Computed properties of Nb2Se3Te (P-6m2)

This crystal was derived from Nb2Se3Te (P3m1; itself made from NbSe2 by substitution) by rearranging the Se and Te atoms into a pattern of space group P3m1.

Method
The geometry is from PBE+D3(BJ) (GPAW, 450 eV cutoff) under symmetry constraints.

Computing times, on virtual CPUs of a shared server
Method | k-points | One run
PBE+D3(BJ) (GPAW) | 11×11×1 | 2.8 min on 2 CPUs
One run is the wall time to compute the 12-atom cell from scratch, at fixed geometry with those k-points, plus any analysis of its bands, orbitals and charges, which differs between methods.

The density of states is a broadened average over interpolated bands, and can be 20% or more from the value at the Fermi level itself. The orbitals' densities at the program's own Fermi level add up to more than the PBE+D3(BJ) density of states. Two such values in three are over 10% too low, and some by half. The k-mesh alone can make changes of about 3% in the density of states, so its trend here is hardly resolved.

Properties
Method | Formation energy (eV/atom) | Volume per atom (Å³) | Density of states within 0.4 eV of E_F (states/eV per atom)
PBE+D3(BJ) | −0.755 | 21.41 | 0.74

It has no band gap in PBE+D3(BJ), and the states at the Fermi level are mainly Nb d.

Structure
The crystal is hexagonal (P-6m2). Its primitive cell in extended XYZ format, in Å:
12
Lattice="3.4601 0 0 -1.7301 2.9966 0 0 0 24.7749" pbc="T T T"
Se 1.73 0.999 1.554
Se 1.73 0.999 13.601
Se 0 0 7.574
Se 1.73 0.999 4.873
Se 1.73 0.999 16.92
Se 0 0 10.9
Te 0 0 19.713
Te 0 0 23.535
Nb 0 1.998 9.237
Nb 0 1.998 21.624
Nb 0 1.998 3.208
Nb 0 1.998 15.265